Trigonal MgSn2Zn2O5 from first principles

This crystal was built from MgCd2Zn2O5 (R3m; itself made from ZnO by substitution) by replacing Cd by Sn.

How was it computed?
We optimised the atoms and lattice with plane-wave r2SCAN, keeping the symmetry. For comparison we relaxed it with the machine-learned potential SevenNet-l3i5 and the hybrid HSE06.

Computing times, on virtual CPUs of a shared AMD EPYC server
Method | k-points | One run
r2SCAN | 11×11×11 | 3.8 min on 1 CPU
r2SCAN (second run) | 11×11×11 | 1.7 min on 1 CPU
HSE06 | 10×10×10 | 64 s on 16 CPUs
SevenNet-l3i5 | n/a | under 1 s on 1 CPU
One run is the wall time to compute the 10-atom cell from scratch, at fixed geometry with those k-points, plus any analysis of its bands, orbitals and charges, which differs between methods.

A machine-learned potential finds that this structure, once disturbed, distorts and gains at least 83 meV per atom.

Where are the atoms?
The crystal is trigonal (R3m). Its primitive cell in extended XYZ format, in Å:
10
Lattice="0 1.6386 -2.8381 0 -3.2771 0 -15.3537 0 1.892" pbc="T T T"
O -1.018 0 -1.892
O -3.545 -1.639 -0.946
O -7.44 0 0
O -9.976 -1.639 0.946
O -12.517 -1.639 -0.946
Mg -3.093 0 -1.892
Zn -9.517 0 0
Zn -12.051 -1.639 0.946
Sn -15.191 -1.639 -0.946
Sn -6.258 -1.639 -0.946

Mg has 4 O at 1.95 to 2.07 Å; Zn has 4 O at 1.95 to 2.08 Å; Sn has 4 O at 2.23 to 2.71 Å.

What does the calculation predict?
Method | Formation energy (eV/atom) | Volume per atom (Å³) | Highest TO phonon at Γ (cm⁻¹)
r2SCAN | −1.501 | 14.28 | 566
SevenNet-l3i5 | −1.413 | 14.78 | 534
HSE06 | −1.367 | 14.60 | n/a

It has no band gap in r2SCAN.

What is known of its stability?
At 0 K, r2SCAN finds it unstable, with imaginary vibration at the zone centre (down to 44i cm⁻¹).